Relaxed structures: K2ReBr6

In K2ReBr6, every Br atom was replaced by Cl or I. Each began in the structure of K2ReBr6, and the atoms and the lattice relaxed within its symmetry.

K2ReCl6 (Fm-3m), held on the lattice of K2ReBr6, spin-polarized, relaxed in PBE (VASP):
{"group": "Fm-3m", "cell": {"a": 10.647}, "sites": [["Cl", "24e", 0, 0, 0.2238], ["K", "8c", 0.25, 0.25, 0.25], ["Re", "4a", 0, 0, 0]]}
